Relaxed structures: MnFe4PtNi2

Films of MnFe4PtNi2 with (010) faces were cut to different thicknesses. Each has the bulk's composition, and bare surfaces. Indices refer to the conventional cell of the ordered crystal (Cm). The in-plane lattice was held at the bulk's, and all atoms relaxed.

The (010) surface of MnFe4PtNi2 (Cm), 4.1 Å film, spin-polarized, relaxed in PBEsol:
24
Lattice="16.5208 0.0031 0 -0.0635 4.227 0 0 0 15.7216" pbc="T T F"
Mn 8.447 0.705 6.365
Pt 16.38 0.826 6.389
Fe 12.392 1.483 6.545
Ni 14.373 3.309 6.605
Fe 1.927 3.662 6.623
Fe 4.294 0.708 6.711
Fe 5.868 2.867 6.711
Ni 10.422 3.413 6.651
Ni 6.47 0.743 7.861
Fe 14.331 1.219 7.861
Fe 10.493 1.292 7.861
Ni 1.959 1.437 7.861
Fe 3.788 2.84 7.861
Pt 8.216 2.793 7.861
Mn 16.409 2.943 7.861
Fe 12.395 3.551 7.861
Fe 4.294 0.708 9.011
Fe 5.868 2.867 9.011
Ni 14.373 3.309 9.117
Ni 10.422 3.413 9.071
Fe 1.927 3.662 9.099
Fe 12.392 1.483 9.176
Pt 16.38 0.826 9.333
Mn 8.447 0.705 9.356

The (010) surface of MnFe4PtNi2 (Cm), 5.4 Å film, spin-polarized, relaxed in PBEsol:
32
Lattice="16.5208 0.0031 0 -0.0635 4.227 0 0 0 17.0824" pbc="T T F"
Mn 8.644 0.882 6.122
Fe 5.739 2.943 6.462
Fe 1.812 3.65 6.508
Fe 4.115 0.725 6.594
Pt 16.195 0.847 6.557
Fe 12.596 0.972 6.737
Ni 14.457 2.994 6.763
Ni 10.534 3.981 7.169
Ni 6.414 0.846 7.411
Pt 8.15 2.974 7.408
Ni 1.945 1.516 7.509
Fe 3.84 2.912 7.765
Mn 16.437 2.963 8.034
Fe 10.376 1.803 8.061
Fe 12.579 2.979 8.092
Fe 14.348 0.853 8.178
Fe 6.055 2.965 8.904
Mn 8.209 0.848 9.048
Fe 4.35 0.864 8.991
Fe 2.084 3.915 9.021
Fe 12.132 0.801 9.317
Ni 10.174 3.631 9.574
Pt 16.442 0.862 9.674
Ni 14.643 2.961 9.671
Ni 2.305 1.866 9.914
Ni 6.228 0.879 10.319
Fe 4.303 3.084 10.345
Fe 12.343 2.84 10.488
Pt 7.902 2.959 10.525
Fe 14.031 0.831 10.62
Fe 10.104 1.538 10.575
Mn 0.352 2.994 10.961

The (010) surface of MnFe4PtNi2 (Cm), 6.8 Å film, spin-polarized, relaxed in PBEsol:
40
Lattice="16.5208 0.0031 0 -0.0635 4.227 0 0 0 18.4432" pbc="T T F"
Mn 8.327 0.554 6.296
Pt 16.451 0.854 6.403
Fe 12.345 1.4 6.534
Ni 14.376 3.327 6.586
Fe 4.139 0.967 6.732
Fe 5.876 2.742 6.695
Ni 10.375 3.429 6.722
Fe 2.062 3.763 6.694
Pt 8.179 2.639 7.734
Fe 14.312 1.208 7.764
Fe 10.442 1.254 7.839
Mn 16.442 2.984 7.768
Fe 12.391 3.439 7.836
Ni 6.324 0.598 7.852
Ni 2.055 1.598 7.914
Fe 4.021 3.139 7.925
Mn 8.365 0.532 9.222
Pt 16.4 0.876 9.222
Fe 4.193 1.019 9.222
Fe 12.397 1.324 9.222
Fe 6.033 2.73 9.222
Ni 10.405 3.329 9.222
Ni 14.369 3.279 9.222
Fe 2.051 3.732 9.222
Ni 2.055 1.598 10.53
Fe 4.021 3.139 10.518
Ni 6.324 0.598 10.591
Fe 10.442 1.254 10.604
Fe 12.391 3.439 10.607
Fe 14.312 1.208 10.679
Pt 8.179 2.639 10.709
Mn 16.442 2.984 10.675
Fe 4.139 0.967 11.711
Fe 5.876 2.742 11.748
Ni 10.375 3.429 11.721
Fe 2.062 3.763 11.749
Fe 12.345 1.4 11.909
Ni 14.376 3.327 11.857
Pt 16.451 0.854 12.04
Mn 8.327 0.554 12.148
